Relaxed structures: Cd4SSe3

In Cd4SSe3, every Cd atom was replaced by Sn or Pb. Each began in the structure of Cd4SSe3, and the atoms and the lattice relaxed within its symmetry.

Sn4SSe3 (Pmmm), held on the lattice of Cd4SSe3, relaxed in PBEsol:
{"group": "Pmmm", "cell": {"a": 3.932, "b": 5.579, "c": 7.885}, "sites": [["S", "1e", 0, 0.5, 0], ["Se", "1g", 0, 0.5, 0.5], ["Se", "2s", 0.5, 0, 0.25], ["Sn", "1a", 0, 0, 0], ["Sn", "1c", 0, 0, 0.5], ["Sn", "2t", 0.5, 0.5, 0.241]]}
